HfRh2Ga (I4/mmm)

The starting structure is a calculated one from the Open Quantum Materials Database.

How was it computed?
Our DFT code relaxed the cell in r2SCAN, with our DFT code's soft PAW datasets, plane waves to 500 eV, Gaussian smearing of 0.1 eV. A copy was also relaxed with the hybrid HSE06 (our DFT code).

Computing times, on virtual CPUs of a shared AMD EPYC server
Method | k-points | One run
r2SCAN (our DFT code) | 13×13×13 | 84 s on 1 CPU
mBEEF (VASP) | 13×13×13 | not given
LAK (VASP) | 13×13×13 | not given
HSE06 (our DFT code) | 11×11×11 | 52 s on 8 CPUs
HISS (our DFT code) | 11×11×11 | 62 s on 8 CPUs
PBEsol+DMFT (w2dynamics) | 16×16×16 | not given
One run is the wall time to compute the 4-atom cell from scratch, at fixed geometry with those k-points, plus any analysis of its bands, orbitals and charges, which differs between methods. DMFT's k-points and times are for primitive cells, which can have fewer atoms, and one run covers its bands and all the iterations of its loop.

The plasma energy is the unscreened one, from the bands' slopes on the Fermi surface, which was sampled on a fine grid of its own, and not on the k-mesh. It is not the plasmon's energy, which is shifted by transitions between bands. Among metals that have been measured, Drude fits to optical data mostly come within 10% of such values for simple and noble metals. They are up to about 40% lower for transition metals and their compounds, and lower still for strongly correlated ones. The mean over directions is a root mean square, and can be far from the value in any one direction: here the values in the basal plane and along c differ by a factor of up to 4.2. Spin-orbit coupling can matter with Hf: in tests on metals with 5d elements, it lowered the plasma energy by 5% typically and 17% at most. The resistivity is only the part that phonons cause in a perfect, ordered crystal, by the Boltzmann equation with harmonic phonons and no thermal expansion. In tests, half of 74 compounds measured 1.1 to 2 times r2SCAN's value, or 1.2 to 2.1 times PBEsol's, in part from their defects. A quarter measured more, carbides often several times as much, and a few about a third less than was computed. Spin-orbit coupling is left out, and can matter with Hf: in tests with Ta, W, Re, Ir and Pt, leaving it out put the resistivity 4 to 36% low. The mean over directions is the inverse of the mean conductivity, and is near a polycrystal's value. HSE06 tends to make a metal's bands too wide and its moments too large, so a GGA is often nearer to measurement.

Where are the atoms?
The crystal is tetragonal (I4/mmm). Its primitive cell in POSCAR format:
HfRh2Ga
1.0
-2.1047 2.1047 3.4495
2.1047 -2.1047 3.4495
2.1047 2.1047 -3.4495
Ga Rh Hf
1 2 1
Direct
0.5 0.5 0
0.75 0.25 0.5
0.25 0.75 0.5
0 0 0

What does the calculation predict?
Property | Method and value
Formation energy (eV/atom) | r2SCAN gives −0.979, HSE06 gives −1.157
Volume per atom (Å³) | r2SCAN gives 15.28, HSE06 gives 15.26
Resistivity from phonons at 300 K (mean over directions), in μΩ cm | r2SCAN gives 15.5
Drude plasma energy (mean over directions), in eV | r2SCAN gives 4.97

It has no band gap in r2SCAN. It has none in HSE06 or HISS either. Dynamical mean-field theory (PBEsol+DMFT in w2dynamics; U = 4.5 eV and J = 0.67 eV on Rh d) describes the paramagnet at 600 K. Such results depend on U and J. The paramagnet is a Fermi liquid. It has a mass enhancement of 1.1 and no large unscreened d moment.

What is known of its stability?
At 0 K, r2SCAN finds no imaginary vibration in a supercell of 256 atoms.